Relaxed structures: Sc3Se

In Sc3Se, every Se atom was replaced by S or Te. Each began in the structure of Sc3Se, and the atoms and the lattice relaxed within its symmetry.

Sc3Se (Cmcm), relaxed in LDA (GPAW):
{"group": "Cmcm", "cell": {"a": 3.531, "b": 10.687, "c": 8.354}, "sites": [["Sc", "4c", 0, 0.0629, 0.75], ["Sc", "8f", 0, 0.3633, 0.5433], ["Se", "4c", 0, 0.2386, 0.25]]}

Sc3S (Cmcm), relaxed in LDA (GPAW):
{"group": "Cmcm", "cell": {"a": 3.447, "b": 10.677, "c": 8.035}, "sites": [["S", "4c", 0, 0.2455, 0.25], ["Sc", "4c", 0, 0.0708, 0.75], ["Sc", "8f", 0, 0.3604, 0.5503]]}

Sc3Te (Cmcm), relaxed in LDA (GPAW):
{"group": "Cmcm", "cell": {"a": 3.637, "b": 10.978, "c": 8.79}, "sites": [["Sc", "4c", 0, 0.0528, 0.75], ["Sc", "8f", 0, 0.3673, 0.5357], ["Te", "4c", 0, 0.2363, 0.25]]}

Sc3Te (Cmcm), held on the lattice of Sc3Se, relaxed in r2SCAN (VASP):
{"group": "Cmcm", "cell": {"a": 3.617, "b": 11.032, "c": 8.576}, "sites": [["Sc", "4c", 0, 0.0517, 0.75], ["Sc", "8f", 0, 0.3689, 0.5371], ["Te", "4c", 0, 0.2379, 0.25]]}

Sc3Te (Cmcm), held on the lattice of Sc3Se, relaxed in PBEsol (VASP):
{"group": "Cmcm", "cell": {"a": 3.568, "b": 10.884, "c": 8.461}, "sites": [["Sc", "4c", 0, 0.0513, 0.75], ["Sc", "8f", 0, 0.3696, 0.5363], ["Te", "4c", 0, 0.2376, 0.25]]}

Sc3Te (Cmcm), held on the lattice of Sc3Se, relaxed in LDA (GPAW):
{"group": "Cmcm", "cell": {"a": 3.531, "b": 10.686, "c": 8.354}, "sites": [["Sc", "4c", 0, 0.0518, 0.75], ["Sc", "8f", 0, 0.3701, 0.5357], ["Te", "4c", 0, 0.2364, 0.25]]}
